Relaxed structures: TiO2

In TiO2, one O atom in 16 (2-fold site) was replaced by N, F or Cl. All runs used one cell of 24 atoms, in which the atoms and the lattice relaxed.

N substituting for O (2-fold site) in TiO2 (Pnma), 1 in 16, spin-polarized, relaxed in PBE (Quantum ESPRESSO):
24
Lattice="-6.0737 3.8058 -0.0065 6.0737 3.8058 0.0065 -0.0128 -3.8058 -8.9345" pbc="T T T"
O -3.039 0.951 -8.179
O 2.987 0.951 -8.124
Ti -3.04 -0.951 -7.703
Ti 3.034 -0.952 -7.696
O -1.522 -0.952 -6.698
O 1.514 -0.988 -6.704
O -1.522 2.854 -6.698
O 1.514 2.891 -6.704
Ti -0.006 -0.952 -5.702
Ti -0.006 2.855 -5.702
O 0.062 0.951 -5.273
O 0.015 4.757 -5.224
O -0.062 -0.94 -3.705
O -0.062 2.843 -3.705
Ti 0.055 0.951 -3.28
Ti -0.025 4.757 -3.245
N -1.531 0.951 -2.239
O 1.563 0.951 -2.242
O -1.53 4.757 -2.237
O 1.449 4.757 -2.218
Ti -3.029 4.757 -1.226
Ti 2.965 4.757 -1.185
O -3.007 2.843 -0.766
O 3.067 2.866 -0.759

Cl substituting for O (2-fold site) in TiO2 (Pnma), 1 in 16, spin-polarized, relaxed in PBE (Quantum ESPRESSO):
24
Lattice="-6.0692 3.8225 0.1294 6.0692 3.8225 -0.1294 0.203 -3.8225 -8.8129" pbc="T T T"
O 2.772 0.956 -8.151
O -3.047 0.956 -8.059
Ti 2.965 -1.005 -7.694
Ti -3.104 -0.906 -7.564
O 1.422 -1.079 -6.714
O 1.422 2.991 -6.714
O -1.627 -0.961 -6.533
O -1.627 2.872 -6.533
Ti -0.031 -0.985 -5.634
Ti -0.031 2.896 -5.634
O 0.132 0.956 -5.26
O -0.1 4.778 -5.135
O 0.056 -0.923 -3.64
O 0.056 2.835 -3.64
Ti 0.457 0.956 -3.371
Ti 0.146 4.778 -3.192
O 2.139 0.956 -2.798
O 1.825 4.778 -2.49
O -1.118 4.778 -1.863
Cl -0.623 0.956 -1.203
Ti -2.795 4.778 -1.194
Ti 3.035 4.778 -1.143
O 3.091 2.863 -0.863
O -2.978 2.871 -0.734
